Relaxed structures: Ge2SeTe

Sheets with different numbers of (001) layers were taken from layered Ge2SeTe, stacked as in the bulk. Indices refer to the conventional cell of the ordered crystal (Pmc21). Each sheet stands free in vacuum, and its atoms and in-plane lattice relaxed.

Ge2SeTe (Pmc21), relaxed in r2SCAN+rVV10 (VASP):
{"group": "Pmc2_1", "cell": {"a": 3.977, "b": 4.604, "c": 11.371}, "sites": [["Ge", "2a", 0, 0.1213, 0.6228], ["Ge", "2b", 0.5, 0.3237, 0.3687], ["Se", "2b", 0.5, 0.2379, 0.1489], ["Te", "2a", 0, 0.2669, 0.8596]]}

Ge2SeTe (Pmc21), relaxed in rev-vdW-DF2 (VASP):
{"group": "Pmc2_1", "cell": {"a": 4.068, "b": 4.436, "c": 11.469}, "sites": [["Ge", "2a", 0, 0.1141, 0.6237], ["Ge", "2b", 0.5, 0.325, 0.3665], ["Se", "2b", 0.5, 0.2657, 0.1451], ["Te", "2a", 0, 0.2431, 0.8646]]}
